Computed properties of NbNS (P21/c)

NbNS was derived from NbNO (P21/c) by replacing O by S.

The geometry is from r2SCAN (our DFT code, 500 eV cutoff) under symmetry constraints. Values from PBEsol (Quantum ESPRESSO) and LDA (our DFT code) follow a separate relaxation.

Computing times, on virtual CPUs of a shared AMD EPYC server
Method | k-points | One run
r2SCAN (our DFT code) | 6×6×6 | 71 s on 1 CPU
r2SCAN (VASP) | 6×6×6 | not given
PBEsol (Quantum ESPRESSO) | 6×6×6 | not given
LDA (our DFT code) | 6×6×6 | 36 s on 1 CPU
r2SCAN+D3(BJ)-ATM (our DFT code) | 6×6×6 | 47 s on 1 CPU
HSE06 (VASP) | 4×3×3 | not given
One run is the wall time to compute the 12-atom cell from scratch, at fixed geometry with those k-points, plus any analysis of its bands, orbitals and charges, which differs between methods.

The formation energy's elemental references include the S8 molecule. The density of states is a broadened average over interpolated bands, and can be 20% or more from the value at the Fermi level itself.

The crystal is monoclinic (P21/c). Its primitive cell in fractional coordinates:
a, b, c = 5.894, 5.307, 5.491 Å; α, β, γ = 90°, 102.12°, 90°
N 0.0569 0.7488 0.5128
N 0.9431 0.2512 0.4872
N 0.9431 0.2488 0.9872
N 0.0569 0.7512 0.0128
S 0.4437 0.242 0.6069
S 0.5563 0.758 0.3931
S 0.5563 0.742 0.8931
S 0.4437 0.258 0.1069
Nb 0.1496 0.0302 0.2855
Nb 0.8504 0.9698 0.7145
Nb 0.8504 0.5302 0.2145
Nb 0.1496 0.4698 0.7855

Property | r2SCAN | PBEsol | LDA
Formation energy (eV/atom) | −0.919 | −0.911 | −1.063
Volume per atom (Å³) | 13.99 | 13.56 | 13.33
Density of states within 0.4 eV of E_F (states/eV per atom) | 0.35 | 0.35 | 0.35

It has no band gap in r2SCAN, and the states at the Fermi level are mainly Nb d and S p. Local-orbital LDA in the program SIESTA disagrees on the formation energy, giving −1.332 eV/atom. MS1 in the program VASP has no result, as its relaxation didn't settle in 14 steps. MS-B86bl in the program VASP has no result, as its relaxation didn't settle in 14 steps.